Computed properties of NaLiNb2S6 (R32)

This crystal was derived from KLiNb2O6 (R32; itself made from LiNbO3 by substitution) by replacing K by Na, then replacing O by S.

Structure relaxed by PBE in the program Quantum ESPRESSO. Relaxed separately: the machine-learned potential SevenNet-0.

Computing times, on virtual CPUs of a shared server
Method | k-points | One run
PBE (Quantum ESPRESSO) | 6×6×6 | 2.2 min on 6 CPUs
SevenNet-0 | n/a | under 1 s on 1 CPU
One run is the wall time to compute the 10-atom cell from scratch, at fixed geometry with those k-points, plus any analysis of its bands, orbitals and charges, which differs between methods.

A machine-learned potential finds that this structure, once disturbed, distorts and gains at least 41 meV per atom. The density of states is a broadened average over interpolated bands, and can be 20% or more from the value at the Fermi level itself. The orbitals' densities at the program's own Fermi level add up to more than the PBE density of states. Two such values in three are over 10% too low, and some by half. The formation energy's elemental references include the S8 molecule.

Method | Formation energy (eV/atom) | Volume per atom (Å³) | Density of states at E_F (states/eV per atom)
PBE | −0.888 | 20.55 | 0.11
SevenNet-0 | −0.837 | 21.05 | n/a

It has no band gap in PBE, and the states at the Fermi level are mainly S p and Nb d.

At 0 K, SevenNet-0 finds it unstable, with imaginary vibration at the zone centre (down to 162i cm⁻¹).

The crystal is trigonal (R32). Its primitive cell in extended XYZ format, in Å:
10
Lattice="3.2893 1.8991 5.4827 -3.2893 1.8991 5.4827 0 -3.7982 5.4827" pbc="T T T"
Li 0 0 0
S 2.722 0 8.224
S -1.361 -2.357 8.224
S 0.816 1.899 5.483
S -2.053 -0.243 5.483
S 1.237 -1.656 5.483
S -1.361 2.357 8.224
Na 0 0 8.224
Nb 0 0 4.126
Nb 0 0 12.322